Relaxed structures: Pb6S5Se

One point defect at a time was put into Pb6S5Se: Se-on-S antisite (site 2 of 3); S vacancy (site 3 of 3). The perfect cell has 36 atoms. Its lattice was held, and the atoms relaxed.

Pb6S5Se (P-3m1), relaxed in LDA (CP2K):
{"group": "P-3m1", "cell": {"a": 4.128, "c": 20.239}, "sites": [["Pb", "2c", 0, 0, 0.247], ["Pb", "2d", "1/3", "2/3", 0.4115], ["Pb", "2d", "1/3", "2/3", 0.9177], ["S", "1a", 0, 0, 0], ["S", "2d", "1/3", "2/3", 0.1647], ["S", "2d", "1/3", "2/3", 0.6707], ["Se", "1b", 0, 0, 0.5]]}

A neutral Se-on-S antisite (site 2 of 3) in Pb6S5Se (P-3m1), 36-atom cell, relaxed in PBEsol (VASP):
{"group": "P31m", "cell": {"a": 7.267, "c": 20.571}, "sites": [["Pb", "1a", 0, 0, 0.0814], ["Pb", "1a", 0, 0, 0.5901], ["Pb", "2b", "1/3", "2/3", 0.0811], ["Pb", "2b", "1/3", "2/3", 0.5895], ["Pb", "3c", 0, 0.3332, 0.7534], ["Pb", "3c", 0, 0.3395, 0.245], ["Pb", "3c", 0, 0.6598, 0.4129], ["Pb", "3c", 0, 0.6668, 0.9173], ["S", "1a", 0, 0, 0.8354], ["S", "2b", "1/3", "2/3", 0.3292], ["S", "2b", "1/3", "2/3", 0.8354], ["S", "3c", 0, 0.3345, 0.9994], ["S", "3c", 0, 0.6656, 0.6715], ["S", "3c", 0, 0.6695, 0.1634], ["Se", "1a", 0, 0, 0.3296], ["Se", "3c", 0, 0.3302, 0.5014]]}

A neutral Se-on-S antisite (site 2 of 3) in Pb6S5Se (P-3m1), 36-atom cell, relaxed in LDA (CP2K):
{"group": "P31m", "cell": {"a": 7.149, "c": 20.239}, "sites": [["Pb", "1a", 0, 0, 0.0798], ["Pb", "1a", 0, 0, 0.5883], ["Pb", "2b", "1/3", "2/3", 0.0795], ["Pb", "2b", "1/3", "2/3", 0.5878], ["Pb", "3c", 0, 0.3332, 0.7517], ["Pb", "3c", 0, 0.3384, 0.2435], ["Pb", "3c", 0, 0.659, 0.4114], ["Pb", "3c", 0, 0.6668, 0.9157], ["S", "1a", 0, 0, 0.8371], ["S", "2b", "1/3", "2/3", 0.3309], ["S", "2b", "1/3", "2/3", 0.8371], ["S", "3c", 0, 0.3346, 0.0011], ["S", "3c", 0, 0.6658, 0.6731], ["S", "3c", 0, 0.6699, 0.1651], ["Se", "1a", 0, 0, 0.331], ["Se", "3c", 0, 0.3306, 0.5028]]}

A neutral S vacancy (site 3 of 3) in Pb6S5Se (P-3m1), 36-atom cell, relaxed in PBEsol (VASP):
{"group": "P-31m", "cell": {"a": 7.267, "c": 20.571}, "sites": [["Pb", "2e", 0, 0, 0.2442], ["Pb", "4h", "1/3", "2/3", 0.2457], ["Pb", "6k", 0, 0.3277, 0.9206], ["Pb", "6k", 0, 0.3339, 0.4107], ["S", "2c", "1/3", "2/3", 0], ["S", "6k", 0, 0.3306, 0.6723], ["S", "6k", 0, 0.3386, 0.1613], ["Se", "1b", 0, 0, 0.5], ["Se", "2d", "1/3", "2/3", 0.5]]}

A neutral S vacancy (site 3 of 3) in Pb6S5Se (P-3m1), 36-atom cell, relaxed in LDA (CP2K):
{"group": "P-31m", "cell": {"a": 7.149, "c": 20.239}, "sites": [["Pb", "2e", 0, 0, 0.2444], ["Pb", "4h", "1/3", "2/3", 0.246], ["Pb", "6k", 0, 0.3268, 0.9207], ["Pb", "6k", 0, 0.3341, 0.411], ["S", "2c", "1/3", "2/3", 0], ["S", "6k", 0, 0.3298, 0.6722], ["S", "6k", 0, 0.3399, 0.1614], ["Se", "1b", 0, 0, 0.5], ["Se", "2d", "1/3", "2/3", 0.5]]}
